Computed properties of CdSnSe (Cmme)

This crystal was built from HgSnSe (C2/m) by replacing Hg by Cd.

Method
The geometry is from r2SCAN (VASP, 450 eV cutoff) under symmetry constraints. Single-point runs followed with r2SCAN-L (VASP). Values from PBEsol (VASP) and the machine-learned potential PET-OMat-S follow a separate relaxation.

Computing times, on virtual CPUs of a shared Intel Xeon server
Method | k-points | One run
r2SCAN (VASP) | 9×9×4 | 5.3 min on 1 CPU
PBEsol (VASP) | 9×9×4 | 2 min on 1 CPU
SCAN (VASP) | 9×9×4 | 7.3 min on 1 CPU
r2SCAN-L (VASP) | 9×9×4 | 5.8 min on 1 CPU
HSE06 (VASP) | 8×8×4 | 14 min on 16 CPUs
PET-OMat-S | n/a | under 1 s on 1 CPU
One run is the wall time to compute the 6-atom cell from scratch, at fixed geometry with those k-points, plus any analysis of its bands, orbitals and charges, which differs between methods. HSE06 (VASP) takes its exact exchange from every second k-point along each axis.

A machine-learned potential finds that this structure, once disturbed, distorts and gains at least 21 meV per atom. Optical values are for the mean permittivity over polarisations, from direct transitions, broadened by 0.1 eV or more, and lack excitons, local fields and phonons. They have a k-mesh of their own (14×14×6), which can leave them a few per cent off. Free electrons have Gaussian fillings of 0.2 eV here, and an assumed damping of 0.1 eV. In tests on known metals, the reflectance of orange or red light was typically 5 points off, but up to 30 in coloured ones such as copper and gold. In tests on known crystals, the index and extinction at 193 nm were typically 0.1 off, and at times 0.6. r2SCAN-L is an orbital-free form of r2SCAN, which takes the density's Laplacian in place of the kinetic energy density. The density of states is a broadened average over interpolated bands, and can be 20% or more from the value at the Fermi level itself.

Properties
Property | r2SCAN | PBEsol | PET-OMat-S | r2SCAN-L
Formation energy (eV/atom) | −0.204 | −0.220 | −0.232 | n/a
Volume per atom (Å³) | 26.27 | 25.06 | 27.59 | n/a
Reflectance at 589 nm (%) | 58.3 | 67.8 | n/a | 60.4
Refractive index at 589 nm | 4.29 | 3.86 | n/a | 4.31
Extinction coefficient at 193 nm | 1.65 | 1.58 | n/a | 1.49
Density of states within 0.4 eV of E_F (states/eV per atom) | 0.21 | 0.23 | n/a | 0.22

It has no band gap in r2SCAN. It has none in HSE06 either.

Stability
At 0 K, PET-OMat-S finds it unstable, with imaginary vibration at the zone centre (down to 35i cm⁻¹).

Structure
The crystal is orthorhombic (Cmme). Its primitive cell in POSCAR format:
CdSnSe
1.0
2.9583 -3.011 0.0206
2.9583 3.011 0.0206
-0.0615 0 8.8468
Se Sn Cd
2 2 2
Direct
0.25 0.25 0.651
0.75 0.75 0.349
0.25 0.25 0.3321
0.75 0.75 0.6679
0 0.5 0
0.5 0 0